Relaxed structures: CoSb2

A uniaxial stress strained CoSb2 along [100]. Positive strain is tensile. The atoms and the rest of the lattice relaxed, so that the only stress is the imposed one.

CoSb2 (P21/c), -0.5% uniaxial strain along [100], relaxed in PBE (VASP):
{"group": "P2_1/c", "cell": {"a": 6.498, "b": 6.416, "c": 6.563, "beta": 116.77}, "sites": [["Co", "4e", 0.2695, 0.0006, 0.282], ["Sb", "4e", 0.1472, 0.141, 0.8706], ["Sb", "4e", 0.3484, 0.6448, 0.1658]]}

CoSb2 (P21/c), +0.5% uniaxial strain along [100], relaxed in PBE (VASP):
{"group": "P2_1/c", "cell": {"a": 6.563, "b": 6.406, "c": 6.571, "beta": 117.32}, "sites": [["Co", "4e", 0.2697, 0.0007, 0.2807], ["Sb", "4e", 0.1461, 0.1406, 0.8682], ["Sb", "4e", 0.3491, 0.6443, 0.1657]]}

CoSb2 (P21/c), +1% uniaxial strain along [100], relaxed in PBE (VASP):
{"group": "P2_1/c", "cell": {"a": 6.596, "b": 6.401, "c": 6.575, "beta": 117.59}, "sites": [["Co", "4e", 0.2697, 0.0007, 0.2801], ["Sb", "4e", 0.1456, 0.1405, 0.8671], ["Sb", "4e", 0.3494, 0.6441, 0.1657]]}

CoSb2 (P21/c), +1% uniaxial strain along [100], other dimensions held, relaxed in PBE (VASP):
{"group": "P2_1/c", "cell": {"a": 6.596, "b": 6.411, "c": 6.581, "beta": 117.28}, "sites": [["Co", "4e", 0.2696, 0.0007, 0.2802], ["Sb", "4e", 0.1456, 0.1405, 0.8677], ["Sb", "4e", 0.3496, 0.6441, 0.1656]]}
